Relaxed structures: InNbO4

In InNbO4, a fraction x of the In atoms was replaced by Sc. Every composition used one cell of 12 atoms with 2 of these sites, and the atoms and the lattice relaxed.

ScInNb2O8 (P2), relaxed in r2SCAN (VASP):
{"group": "P2", "cell": {"a": 4.849, "b": 5.749, "c": 5.128, "beta": 91.05}, "sites": [["In", "1a", 0, 0.8189, 0], ["Nb", "1c", 0.5, 0.3176, 0], ["Nb", "1d", 0.5, 0.6808, 0.5], ["O", "2e", 0.2387, 0.1182, 0.8406], ["O", "2e", 0.2391, 0.8854, 0.3516], ["O", "2e", 0.2819, 0.3935, 0.311], ["O", "2e", 0.2849, 0.6013, 0.8113], ["Sc", "1b", 0, 0.1858, 0.5]]}

ScInNb2O8 (P2), relaxed in LDA (GPAW):
{"group": "P2", "cell": {"a": 4.785, "b": 5.649, "c": 5.04, "beta": 91.02}, "sites": [["In", "1a", 0, 0.8172, 0], ["Nb", "1c", 0.5, 0.3146, 0], ["Nb", "1d", 0.5, 0.6832, 0.5], ["O", "2e", 0.2387, 0.1164, 0.8387], ["O", "2e", 0.2393, 0.8878, 0.3524], ["O", "2e", 0.2812, 0.3942, 0.3099], ["O", "2e", 0.2842, 0.5995, 0.8105], ["Sc", "1b", 0, 0.1894, 0.5]]}
